Computed properties of Sc4RhGa3 (P4/mmm)

The starting structure is a calculated one from the Alexandria database (agm005946408).

r2SCAN: meta-GGA DFT (our DFT code), gave the structure
HSE06: hybrid DFT (our DFT code), at the r2SCAN geometry
PBEsol: plane-wave DFT (our DFT code), relaxed for itself
PET-OMAD-S: machine-learned potential, relaxed for itself

Computing times, on virtual CPUs of a shared AMD EPYC server
Method | k-points | One run
r2SCAN (our DFT code) | 11×11×3 | 42 s on 1 CPU
r2SCAN (VASP) | 11×11×3 | not given
PBEsol (our DFT code) | 11×11×3 | 28 s on 1 CPU
r2SCAN+SOC (our DFT code) | 11×11×3 | 58 s on 2 CPUs
MS0 (VASP) | 11×11×3 | not given
HSE06 (our DFT code) | 10×10×3 | 67 s on 6 CPUs
HSEsol (our DFT code) | 10×10×3 | 67 s on 6 CPUs
PET-OMAD-S | n/a | under 1 s on 1 CPU
One run is the wall time to compute the 8-atom cell from scratch, at fixed geometry with those k-points, plus any analysis of its bands, orbitals and charges, which differs between methods.

HSE06 tends to make a metal's bands too wide and its moments too large, so a GGA is often nearer to measurement. The density of states is a broadened average over interpolated bands, and can be 20% or more from the value at the Fermi level itself.

The crystal is tetragonal (P4/mmm). Its primitive cell in fractional coordinates:
a, b, c = 3.314, 3.314, 13.208 Å; α, β, γ = 90°, 90°, 90°
Sc 0 0 0.1163
Sc 0 0 0.8837
Sc 0 0 0.3711
Sc 0 0 0.6289
Ga 0.5 0.5 0.5
Ga 0.5 0.5 0.2419
Ga 0.5 0.5 0.7581
Rh 0.5 0.5 0

At 0 K, PBEsol finds no imaginary vibration at the zone centre.

Property | r2SCAN | HSE06 | PBEsol | PET-OMAD-S
Formation energy (eV/atom) | −0.767 | n/a | −0.734 | −0.732
Volume per atom (Å³) | 18.13 | n/a | 17.66 | 17.65
Bulk modulus (GPa) | n/a | n/a | 97 | 92
Density of states at E_F (states/eV per atom) | 0.47 | 0.34 | 0.51 | n/a
Shear modulus (GPa) | n/a | n/a | 39 | 36
Highest phonon at Γ (cm⁻¹) | n/a | n/a | 275 | 274

It has no band gap in r2SCAN. It has none in HSE06 or HSEsol either.